Relaxed structures: C9H6AuClN3PS3

Hydrostatic pressure was applied to C9H6AuClN3PS3. The atoms and the lattice relaxed at each pressure.

C9H6AuClN3PS3 (P-1), relaxed in HSE06+D3 (VASP):
{"group": "P-1", "cell": {"a": 8.158, "b": 8.754, "c": 10.763, "alpha": 70.78, "beta": 82.68, "gamma": 73.93}, "sites": [["Au", "2i", 0.1204, 0.0955, 0.0756], ["C", "2i", 0.0051, 0.747, 0.5404], ["C", "2i", 0.1091, 0.5889, 0.5743], ["C", "2i", 0.1922, 0.7783, 0.3734], ["C", "2i", 0.338, 0.942, 0.6485], ["C", "2i", 0.3483, 0.4685, 0.8476], ["C", "2i", 0.3748, 0.3954, 0.9793], ["C", "2i", 0.4317, 0.9806, 0.2878], ["C", "2i", 0.4377, 0.7446, 0.1621], ["C", "2i", 0.4935, 0.8299, 0.6547], ["Cl", "2i", 0.0319, 0.695, 0.09], ["H", "2i", 0.0954, 0.4834, 0.6587], ["H", "2i", 0.1082, 0.2099, 0.4037], ["H", "2i", 0.2161, 0.9363, 0.6237], ["H", "2i", 0.2505, 0.5805, 0.8061], ["H", "2i", 0.3048, 0.4359, 0.0596], ["H", "2i", 0.4815, 0.2878, 0.3654], ["N", "2i", 0.0529, 0.8533, 0.4262], ["N", "2i", 0.3773, 0.126, 0.3085], ["N", "2i", 0.4542, 0.3883, 0.768], ["P", "2i", 0.29, 0.8962, 0.2272], ["S", "2i", 0.2725, 0.5734, 0.4617], ["S", "2i", 0.3547, 0.1082, 0.6887], ["S", "2i", 0.4608, 0.7761, 0.9967]]}

C9H6AuClN3PS3 (P-1), relaxed in rVV10 (our DFT code):
{"group": "P-1", "cell": {"a": 8.047, "b": 8.543, "c": 10.513, "alpha": 72.84, "beta": 85.12, "gamma": 75.3}, "sites": [["Au", "2i", 0.1098, 0.0936, 0.0648], ["C", "2i", 0.0034, 0.742, 0.5429], ["C", "2i", 0.1116, 0.5835, 0.5793], ["C", "2i", 0.1858, 0.7721, 0.3715], ["C", "2i", 0.3339, 0.9382, 0.6417], ["C", "2i", 0.3486, 0.4765, 0.8528], ["C", "2i", 0.3635, 0.3947, 0.9867], ["C", "2i", 0.4272, 0.9804, 0.2884], ["C", "2i", 0.4314, 0.7368, 0.1567], ["C", "2i", 0.4905, 0.8238, 0.6499], ["Cl", "2i", 0.0346, 0.6804, 0.1059], ["H", "2i", 0.1013, 0.4787, 0.666], ["H", "2i", 0.1101, 0.2141, 0.4009], ["H", "2i", 0.2089, 0.9317, 0.6148], ["H", "2i", 0.2533, 0.5923, 0.8098], ["H", "2i", 0.2858, 0.4308, 0.0678], ["H", "2i", 0.487, 0.2977, 0.3702], ["N", "2i", 0.0464, 0.848, 0.4253], ["N", "2i", 0.3755, 0.1301, 0.3097], ["N", "2i", 0.4638, 0.4012, 0.7716], ["P", "2i", 0.2807, 0.8906, 0.223], ["S", "2i", 0.2751, 0.5646, 0.4644], ["S", "2i", 0.3535, 0.1119, 0.6845], ["S", "2i", 0.4695, 0.7812, 0.9863]]}

C9H6AuClN3PS3 (P-1), relaxed in r2SCAN+D3(BJ) (our DFT code):
{"group": "P-1", "cell": {"a": 8.043, "b": 8.546, "c": 10.463, "alpha": 72.81, "beta": 85.51, "gamma": 75.52}, "sites": [["Au", "2i", 0.1135, 0.0903, 0.067], ["C", "2i", 0.0059, 0.7449, 0.5398], ["C", "2i", 0.1119, 0.5865, 0.5763], ["C", "2i", 0.1873, 0.7734, 0.3699], ["C", "2i", 0.3349, 0.9408, 0.6404], ["C", "2i", 0.3517, 0.4735, 0.8531], ["C", "2i", 0.3674, 0.3911, 0.9869], ["C", "2i", 0.4278, 0.9792, 0.2881], ["C", "2i", 0.4309, 0.7379, 0.1567], ["C", "2i", 0.49, 0.8265, 0.6501], ["Cl", "2i", 0.0338, 0.686, 0.0993], ["H", "2i", 0.1009, 0.4821, 0.6624], ["H", "2i", 0.1061, 0.2108, 0.4044], ["H", "2i", 0.2108, 0.9342, 0.6127], ["H", "2i", 0.2572, 0.5889, 0.8106], ["H", "2i", 0.2915, 0.426, 0.0682], ["H", "2i", 0.4883, 0.2942, 0.3697], ["N", "2i", 0.0497, 0.8497, 0.4231], ["N", "2i", 0.377, 0.1281, 0.3087], ["N", "2i", 0.4649, 0.3996, 0.772], ["P", "2i", 0.2822, 0.8903, 0.2222], ["S", "2i", 0.273, 0.5677, 0.4622], ["S", "2i", 0.3556, 0.1125, 0.6831], ["S", "2i", 0.4676, 0.7829, 0.9872]]}

C9H6AuClN3PS3 (P-1), relaxed in r2SCAN+D4 (our DFT code):
{"group": "P-1", "cell": {"a": 8.058, "b": 8.592, "c": 10.497, "alpha": 72.7, "beta": 85.54, "gamma": 75.33}, "sites": [["Au", "2i", 0.1145, 0.0907, 0.0662], ["C", "2i", 0.0075, 0.7472, 0.5378], ["C", "2i", 0.1123, 0.5887, 0.5736], ["C", "2i", 0.1885, 0.7754, 0.3687], ["C", "2i", 0.3357, 0.9409, 0.6403], ["C", "2i", 0.3513, 0.4718, 0.8523], ["C", "2i", 0.3685, 0.3912, 0.986], ["C", "2i", 0.4281, 0.9801, 0.2876], ["C", "2i", 0.432, 0.7395, 0.1567], ["C", "2i", 0.491, 0.827, 0.6506], ["Cl", "2i", 0.0338, 0.6872, 0.1002], ["H", "2i", 0.1008, 0.4844, 0.6592], ["H", "2i", 0.1038, 0.2083, 0.4064], ["H", "2i", 0.2122, 0.9342, 0.6124], ["H", "2i", 0.2563, 0.5865, 0.8095], ["H", "2i", 0.2935, 0.4272, 0.0669], ["H", "2i", 0.4869, 0.2931, 0.3692], ["N", "2i", 0.0517, 0.8519, 0.4219], ["N", "2i", 0.3767, 0.1282, 0.308], ["N", "2i", 0.4633, 0.3969, 0.7717], ["P", "2i", 0.2833, 0.8918, 0.2215], ["S", "2i", 0.2729, 0.5696, 0.4599], ["S", "2i", 0.3557, 0.1115, 0.6829], ["S", "2i", 0.4666, 0.7824, 0.9876]]}

C9H6AuClN3PS3 (P-1), at 2 GPa, relaxed in HSE06+D3 (VASP):
{"group": "P-1", "cell": {"a": 7.852, "b": 8.239, "c": 10.07, "alpha": 74.0, "beta": 83.61, "gamma": 77.01}, "sites": [["Au", "2i", 0.1091, 0.0876, 0.0822], ["C", "2i", 0.0023, 0.279, 0.4359], ["C", "2i", 0.1108, 0.5657, 0.5987], ["C", "2i", 0.1849, 0.7573, 0.3843], ["C", "2i", 0.3163, 0.9409, 0.6459], ["C", "2i", 0.3467, 0.472, 0.8705], ["C", "2i", 0.3632, 0.3829, 0.0059], ["C", "2i", 0.4289, 0.7324, 0.1537], ["C", "2i", 0.4353, 0.9731, 0.2949], ["C", "2i", 0.471, 0.8252, 0.6467], ["Cl", "2i", 0.035, 0.6884, 0.0826], ["H", "2i", 0.1008, 0.459, 0.6879], ["H", "2i", 0.1205, 0.239, 0.3768], ["H", "2i", 0.1878, 0.935, 0.6218], ["H", "2i", 0.2489, 0.5868, 0.834], ["H", "2i", 0.2863, 0.4119, 0.0949], ["H", "2i", 0.4878, 0.701, 0.6255], ["N", "2i", 0.0408, 0.8289, 0.4423], ["N", "2i", 0.3895, 0.1257, 0.3188], ["N", "2i", 0.4641, 0.4053, 0.7798], ["P", "2i", 0.2811, 0.8821, 0.2321], ["S", "2i", 0.2756, 0.5545, 0.4765], ["S", "2i", 0.3468, 0.1163, 0.6884], ["S", "2i", 0.4669, 0.7856, 0.9799]]}

C9H6AuClN3PS3 (P-1), at 2 GPa, relaxed in rVV10 (our DFT code):
{"group": "P-1", "cell": {"a": 7.801, "b": 8.2, "c": 9.919, "alpha": 75.52, "beta": 83.73, "gamma": 78.12}, "sites": [["Au", "2i", 0.1039, 0.0827, 0.0872], ["C", "2i", 0.004, 0.2915, 0.4233], ["C", "2i", 0.1119, 0.5555, 0.6087], ["C", "2i", 0.1808, 0.7487, 0.3901], ["C", "2i", 0.3047, 0.9402, 0.6477], ["C", "2i", 0.3467, 0.4736, 0.8769], ["C", "2i", 0.3564, 0.38, 0.0125], ["C", "2i", 0.4252, 0.7274, 0.1522], ["C", "2i", 0.437, 0.9694, 0.2994], ["C", "2i", 0.4597, 0.8253, 0.6443], ["Cl", "2i", 0.0363, 0.6855, 0.0773], ["H", "2i", 0.104, 0.4492, 0.6986], ["H", "2i", 0.1231, 0.2531, 0.3617], ["H", "2i", 0.1737, 0.9335, 0.6254], ["H", "2i", 0.2502, 0.5887, 0.8422], ["H", "2i", 0.2754, 0.4048, 0.1036], ["H", "2i", 0.4735, 0.6993, 0.6232], ["N", "2i", 0.036, 0.8174, 0.4528], ["N", "2i", 0.3955, 0.1235, 0.3249], ["N", "2i", 0.4696, 0.4116, 0.7829], ["P", "2i", 0.2769, 0.8762, 0.2363], ["S", "2i", 0.2775, 0.5451, 0.4807], ["S", "2i", 0.34, 0.1207, 0.6897], ["S", "2i", 0.4717, 0.7891, 0.9751]]}

C9H6AuClN3PS3 (P-1), at 2 GPa, relaxed in r2SCAN+D3(BJ) (our DFT code):
{"group": "P-1", "cell": {"a": 7.804, "b": 8.15, "c": 9.887, "alpha": 75.27, "beta": 84.49, "gamma": 77.99}, "sites": [["Au", "2i", 0.108, 0.0822, 0.0831], ["C", "2i", 0.0014, 0.2844, 0.4312], ["C", "2i", 0.1124, 0.5608, 0.603], ["C", "2i", 0.1825, 0.7522, 0.385], ["C", "2i", 0.3095, 0.9405, 0.6452], ["C", "2i", 0.3463, 0.4733, 0.8751], ["C", "2i", 0.358, 0.3799, 0.0111], ["C", "2i", 0.4263, 0.7275, 0.1513], ["C", "2i", 0.436, 0.9701, 0.2971], ["C", "2i", 0.4641, 0.8252, 0.6438], ["Cl", "2i", 0.0357, 0.686, 0.0781], ["H", "2i", 0.1038, 0.4545, 0.6927], ["H", "2i", 0.1189, 0.2443, 0.3709], ["H", "2i", 0.1797, 0.9332, 0.6218], ["H", "2i", 0.2495, 0.5885, 0.8394], ["H", "2i", 0.2783, 0.4047, 0.1013], ["H", "2i", 0.4786, 0.6996, 0.6223], ["N", "2i", 0.0395, 0.8231, 0.4455], ["N", "2i", 0.3934, 0.1239, 0.3227], ["N", "2i", 0.4675, 0.4112, 0.7827], ["P", "2i", 0.2787, 0.8772, 0.232], ["S", "2i", 0.2761, 0.5485, 0.4776], ["S", "2i", 0.3433, 0.1196, 0.6885], ["S", "2i", 0.4705, 0.7884, 0.9754]]}

C9H6AuClN3PS3 (P-1), at 2 GPa, relaxed in r2SCAN+D4 (our DFT code):
{"group": "P-1", "cell": {"a": 7.819, "b": 8.158, "c": 9.917, "alpha": 75.14, "beta": 84.61, "gamma": 77.9}, "sites": [["Au", "2i", 0.1088, 0.0831, 0.0817], ["C", "2i", 0.0013, 0.2819, 0.4342], ["C", "2i", 0.1121, 0.5631, 0.601], ["C", "2i", 0.1831, 0.7538, 0.3836], ["C", "2i", 0.311, 0.9396, 0.6447], ["C", "2i", 0.3459, 0.4726, 0.8739], ["C", "2i", 0.3587, 0.3805, 0.0099], ["C", "2i", 0.4271, 0.7282, 0.1515], ["C", "2i", 0.436, 0.9711, 0.2965], ["C", "2i", 0.4656, 0.8245, 0.6442], ["Cl", "2i", 0.0357, 0.6856, 0.0798], ["H", "2i", 0.103, 0.457, 0.6907], ["H", "2i", 0.1188, 0.2416, 0.3746], ["H", "2i", 0.1816, 0.932, 0.621], ["H", "2i", 0.2487, 0.5875, 0.8378], ["H", "2i", 0.2794, 0.4061, 0.0997], ["H", "2i", 0.4806, 0.699, 0.6228], ["N", "2i", 0.04, 0.8253, 0.4429], ["N", "2i", 0.3926, 0.1248, 0.3217], ["N", "2i", 0.4663, 0.4099, 0.7821], ["P", "2i", 0.2795, 0.8783, 0.231], ["S", "2i", 0.2761, 0.5503, 0.4769], ["S", "2i", 0.3438, 0.1186, 0.688], ["S", "2i", 0.4698, 0.7876, 0.9758]]}

C9H6AuClN3PS3 (P-1), at 4 GPa, relaxed in HSE06+D3 (VASP):
{"group": "P-1", "cell": {"a": 7.675, "b": 8.045, "c": 9.705, "alpha": 75.51, "beta": 83.04, "gamma": 78.32}, "sites": [["Au", "2i", 0.1054, 0.082, 0.0902], ["C", "2i", 0.0076, 0.2965, 0.4183], ["C", "2i", 0.1101, 0.5503, 0.6129], ["C", "2i", 0.1814, 0.7458, 0.393], ["C", "2i", 0.3001, 0.9394, 0.6508], ["C", "2i", 0.3425, 0.474, 0.8801], ["C", "2i", 0.3545, 0.38, 0.0177], ["C", "2i", 0.4276, 0.7269, 0.1513], ["C", "2i", 0.4399, 0.9685, 0.3002], ["C", "2i", 0.4557, 0.8237, 0.6443], ["Cl", "2i", 0.037, 0.6911, 0.0732], ["H", "2i", 0.1016, 0.4422, 0.7037], ["H", "2i", 0.1291, 0.259, 0.3558], ["H", "2i", 0.1678, 0.9328, 0.6291], ["H", "2i", 0.2441, 0.5891, 0.8462], ["H", "2i", 0.2739, 0.4051, 0.1113], ["H", "2i", 0.4689, 0.6967, 0.6223], ["N", "2i", 0.0339, 0.8139, 0.4566], ["N", "2i", 0.3981, 0.1238, 0.3271], ["N", "2i", 0.4656, 0.412, 0.7838], ["P", "2i", 0.2786, 0.8753, 0.2377], ["S", "2i", 0.2765, 0.5436, 0.4831], ["S", "2i", 0.3383, 0.1191, 0.6927], ["S", "2i", 0.4725, 0.787, 0.9734]]}

C9H6AuClN3PS3 (P-1), at 4 GPa, relaxed in rVV10 (our DFT code):
{"group": "P-1", "cell": {"a": 7.633, "b": 8.068, "c": 9.604, "alpha": 76.85, "beta": 82.99, "gamma": 78.89}, "sites": [["Au", "2i", 0.0987, 0.0801, 0.0963], ["C", "2i", 0.0082, 0.3072, 0.4052], ["C", "2i", 0.1116, 0.5411, 0.6203], ["C", "2i", 0.1765, 0.7408, 0.3993], ["C", "2i", 0.2897, 0.9391, 0.6541], ["C", "2i", 0.3453, 0.4748, 0.8832], ["C", "2i", 0.3506, 0.3784, 0.0207], ["C", "2i", 0.4225, 0.7256, 0.1516], ["C", "2i", 0.44, 0.9674, 0.3055], ["C", "2i", 0.4456, 0.8234, 0.643], ["Cl", "2i", 0.0374, 0.6886, 0.07], ["H", "2i", 0.1057, 0.4326, 0.7101], ["H", "2i", 0.1295, 0.272, 0.3387], ["H", "2i", 0.1547, 0.9322, 0.635], ["H", "2i", 0.2485, 0.5906, 0.8501], ["H", "2i", 0.2663, 0.4017, 0.1156], ["H", "2i", 0.4558, 0.6956, 0.621], ["N", "2i", 0.0293, 0.8056, 0.4694], ["N", "2i", 0.4026, 0.1237, 0.3334], ["N", "2i", 0.4731, 0.4148, 0.7847], ["P", "2i", 0.2729, 0.8732, 0.2436], ["S", "2i", 0.2774, 0.5359, 0.4838], ["S", "2i", 0.3329, 0.1223, 0.6946], ["S", "2i", 0.4756, 0.7913, 0.9712]]}

C9H6AuClN3PS3 (P-1), at 4 GPa, relaxed in r2SCAN+D3(BJ) (our DFT code):
{"group": "P-1", "cell": {"a": 7.612, "b": 8.022, "c": 9.543, "alpha": 76.65, "beta": 83.34, "gamma": 79.0}, "sites": [["Au", "2i", 0.1022, 0.0772, 0.0954], ["C", "2i", 0.0059, 0.3048, 0.4075], ["C", "2i", 0.1123, 0.5424, 0.6189], ["C", "2i", 0.1777, 0.7409, 0.3973], ["C", "2i", 0.2916, 0.9399, 0.654], ["C", "2i", 0.3458, 0.4756, 0.8822], ["C", "2i", 0.3511, 0.3782, 0.02], ["C", "2i", 0.423, 0.7243, 0.1513], ["C", "2i", 0.4398, 0.9663, 0.3042], ["C", "2i", 0.4473, 0.8249, 0.6424], ["Cl", "2i", 0.0367, 0.6911, 0.0669], ["H", "2i", 0.106, 0.434, 0.709], ["H", "2i", 0.1258, 0.2687, 0.3412], ["H", "2i", 0.1571, 0.9324, 0.6351], ["H", "2i", 0.2497, 0.5916, 0.8488], ["H", "2i", 0.2671, 0.4007, 0.1145], ["H", "2i", 0.4576, 0.6978, 0.6197], ["N", "2i", 0.0319, 0.807, 0.4668], ["N", "2i", 0.4021, 0.1218, 0.3331], ["N", "2i", 0.473, 0.4162, 0.7846], ["P", "2i", 0.2743, 0.8721, 0.2415], ["S", "2i", 0.2761, 0.5366, 0.483], ["S", "2i", 0.3347, 0.1217, 0.6955], ["S", "2i", 0.4763, 0.7907, 0.9717]]}

C9H6AuClN3PS3 (P-1), at 4 GPa, relaxed in r2SCAN+D4 (our DFT code):
{"group": "P-1", "cell": {"a": 7.626, "b": 8.025, "c": 9.557, "alpha": 76.62, "beta": 83.41, "gamma": 78.98}, "sites": [["Au", "2i", 0.1027, 0.0775, 0.0947], ["C", "2i", 0.0053, 0.3035, 0.4093], ["C", "2i", 0.1126, 0.5437, 0.6178], ["C", "2i", 0.1782, 0.7414, 0.3964], ["C", "2i", 0.2928, 0.9402, 0.6535], ["C", "2i", 0.346, 0.475, 0.882], ["C", "2i", 0.3515, 0.3781, 0.0197], ["C", "2i", 0.4233, 0.7246, 0.1509], ["C", "2i", 0.4397, 0.9665, 0.3037], ["C", "2i", 0.4483, 0.8252, 0.6427], ["Cl", "2i", 0.0366, 0.6909, 0.0676], ["H", "2i", 0.106, 0.4356, 0.7081], ["H", "2i", 0.1249, 0.2671, 0.3432], ["H", "2i", 0.1587, 0.9326, 0.6343], ["H", "2i", 0.2498, 0.5908, 0.8485], ["H", "2i", 0.2675, 0.4007, 0.114], ["H", "2i", 0.4587, 0.698, 0.6201], ["N", "2i", 0.0326, 0.8079, 0.4651], ["N", "2i", 0.4017, 0.1219, 0.3323], ["N", "2i", 0.4727, 0.4156, 0.7847], ["P", "2i", 0.2747, 0.8723, 0.2407], ["S", "2i", 0.2762, 0.5375, 0.4826], ["S", "2i", 0.3355, 0.1218, 0.695], ["S", "2i", 0.476, 0.7905, 0.9716]]}

C9H6AuClN3PS3 (P-1), at 6 GPa, relaxed in r2SCAN+D4 (our DFT code):
{"group": "P-1", "cell": {"a": 7.497, "b": 7.916, "c": 9.342, "alpha": 77.66, "beta": 83.29, "gamma": 79.14}, "sites": [["Au", "2i", 0.0986, 0.0796, 0.0972], ["C", "2i", 0.0067, 0.3119, 0.3988], ["C", "2i", 0.1147, 0.535, 0.6224], ["C", "2i", 0.1745, 0.7387, 0.4007], ["C", "2i", 0.2827, 0.9384, 0.6576], ["C", "2i", 0.3441, 0.4755, 0.8858], ["C", "2i", 0.3488, 0.3775, 0.025], ["C", "2i", 0.4213, 0.7253, 0.1503], ["C", "2i", 0.439, 0.8209, 0.6422], ["C", "2i", 0.4406, 0.9678, 0.3082], ["Cl", "2i", 0.0364, 0.6899, 0.0698], ["H", "2i", 0.1103, 0.4248, 0.7118], ["H", "2i", 0.1272, 0.2776, 0.3287], ["H", "2i", 0.1454, 0.9313, 0.6405], ["H", "2i", 0.2465, 0.592, 0.8529], ["H", "2i", 0.2637, 0.4007, 0.1218], ["H", "2i", 0.4468, 0.6917, 0.62], ["N", "2i", 0.0278, 0.803, 0.4753], ["N", "2i", 0.4057, 0.1258, 0.3377], ["N", "2i", 0.4737, 0.416, 0.7857], ["P", "2i", 0.2708, 0.8734, 0.2449], ["S", "2i", 0.277, 0.5322, 0.481], ["S", "2i", 0.3311, 0.1223, 0.6975], ["S", "2i", 0.4765, 0.7927, 0.9687]]}
